Relaxed structures: GeIn2S4

In GeIn2S4, every In atom was replaced by Al, Sc, Ga or Tl. Each began in the structure of GeIn2S4, and the atoms and the lattice relaxed within its symmetry.

GeIn2S4 (C2/m), unstable to distortion according to a learned potential, relaxed in r2SCAN (VASP):
{"group": "C2/m", "cell": {"a": 13.718, "b": 3.851, "c": 6.509, "beta": 114.55}, "sites": [["Ge", "2a", 0, 0, 0], ["In", "4i", 0.2257, 0.5, 0.7132], ["S", "4i", 0.126, 0, 0.4472], ["S", "4i", 0.1386, 0.5, 0.993]]}

GeIn2S4 (C2/m), unstable to distortion according to a learned potential, relaxed in PBEsol (VASP):
{"group": "C2/m", "cell": {"a": 13.555, "b": 3.822, "c": 6.473, "beta": 114.57}, "sites": [["Ge", "2a", 0, 0, 0], ["In", "4i", 0.2259, 0.5, 0.7128], ["S", "4i", 0.1237, 0, 0.4454], ["S", "4i", 0.1382, 0.5, 0.9945]]}

GeAl2S4 (C2/m), unstable to distortion according to a learned potential, relaxed in PBEsol (VASP):
{"group": "C2/m", "cell": {"a": 13.497, "b": 3.545, "c": 6.0, "beta": 113.79}, "sites": [["Al", "4i", 0.2373, 0.5, 0.7194], ["Ge", "2a", 0, 0, 0], ["S", "4i", 0.1363, 0, 0.4692], ["S", "4i", 0.1479, 0.5, 0.9919]]}

GeSc2S4 (C2/m), unstable to distortion according to a learned potential, relaxed in r2SCAN (VASP):
{"group": "C2/m", "cell": {"a": 13.97, "b": 3.732, "c": 6.456, "beta": 115.88}, "sites": [["Ge", "2a", 0, 0, 0], ["S", "4i", 0.1305, 0, 0.4523], ["S", "4i", 0.1404, 0.5, 0.9913], ["Sc", "4i", 0.2313, 0.5, 0.7209]]}

GeGa2S4 (C2/m), unstable to distortion according to a learned potential, relaxed in PBEsol (VASP):
{"group": "C2/m", "cell": {"a": 13.21, "b": 3.651, "c": 6.046, "beta": 112.6}, "sites": [["Ga", "4i", 0.2292, 0.5, 0.7115], ["Ge", "2a", 0, 0, 0], ["S", "4i", 0.1329, 0, 0.4594], ["S", "4i", 0.1428, 0.5, 0.9874]]}

GeTl2S4 (C2/m), unstable to distortion according to a learned potential, relaxed in PBEsol (VASP):
{"group": "C2/m", "cell": {"a": 13.236, "b": 3.896, "c": 6.677, "beta": 114.47}, "sites": [["Ge", "2a", 0, 0, 0], ["S", "4i", 0.1112, 0, 0.418], ["S", "4i", 0.129, 0.5, 0.9926], ["Tl", "4i", 0.213, 0.5, 0.7001]]}

GeSc2S4 (C2/m), held on the lattice of GeIn2S4, relaxed in r2SCAN (VASP):
{"group": "C2/m", "cell": {"a": 13.719, "b": 3.85, "c": 6.509, "beta": 114.55}, "sites": [["Ge", "2a", 0, 0, 0], ["S", "4i", 0.1305, 0, 0.4556], ["S", "4i", 0.143, 0.5, 0.0014], ["Sc", "4i", 0.2286, 0.5, 0.7167]]}

GeSc2S4 (C2/m), held on the lattice of GeIn2S4, relaxed in PBEsol (VASP):
{"group": "C2/m", "cell": {"a": 13.552, "b": 3.822, "c": 6.473, "beta": 114.57}, "sites": [["Ge", "2a", 0, 0, 0], ["S", "4i", 0.1296, 0, 0.4536], ["S", "4i", 0.1434, 0.5, 0.0033], ["Sc", "4i", 0.2278, 0.5, 0.7157]]}
